Computed properties of Ta3PdSi4 (Pm)

Ta3PdSi4 was built from Ti3PtSi4 (Pm; itself made from TiSi by substitution) by replacing Ti by Ta, then replacing Pt by Pd.

PBEsol: plane-wave DFT, gave the structure
MACE-MPA-0: machine-learned potential, relaxed for itself

Computing times, on virtual CPUs of a shared Intel Xeon (Granite Rapids) server
Method | k-points | One run
PBEsol | 8×10×6 | 2.9 min on 1 CPU
MACE-MPA-0 | n/a | under 1 s on 1 CPU
One run is the wall time to compute the 8-atom cell from scratch, at fixed geometry with those k-points, plus any analysis of its bands, orbitals and charges, which differs between methods.

A machine-learned potential finds that this structure, once disturbed, distorts and gains at least 12 meV per atom. The density of states is a broadened average over interpolated bands, and can be 20% or more from the value at the Fermi level itself.

data_Ta3PdSi4
_symmetry_space_group_name_H-M 'Pm'
_symmetry_Int_Tables_number 6
_cell_length_a 5.03
_cell_length_b 3.756
_cell_length_c 6.366
_cell_angle_alpha 90
_cell_angle_beta 95.98
_cell_angle_gamma 90
loop_
_atom_site_label
_atom_site_fract_x
_atom_site_fract_y
_atom_site_fract_z
Si1 0.8949 0.5 0.4602
Si2 0.185 0 0.5562
Si3 0.3299 0 0.0084
Si4 0.6052 0.5 0.94
Ta1 0.3861 0.5 0.3039
Ta2 0.6749 0 0.6658
Ta3 0.8603 0 0.1813
Pd1 0.0637 0.5 0.8844

At 0 K, MACE-MPA-0 finds it unstable, with imaginary vibration in a supercell of 64 atoms (down to 54i cm⁻¹).

Property | PBEsol | MACE-MPA-0
Formation energy (eV/atom) | −0.371 | −0.321
Volume per atom (Å³) | 14.95 | 15.11
Bulk modulus (GPa) | n/a | 197
Density of states at E_F (states/eV per atom) | 0.48 | n/a

It has no band gap in PBEsol, and the states at the Fermi level are mainly Ta d. r2SCAN in a DFT program has no result, as it relaxes the crystal to another structure.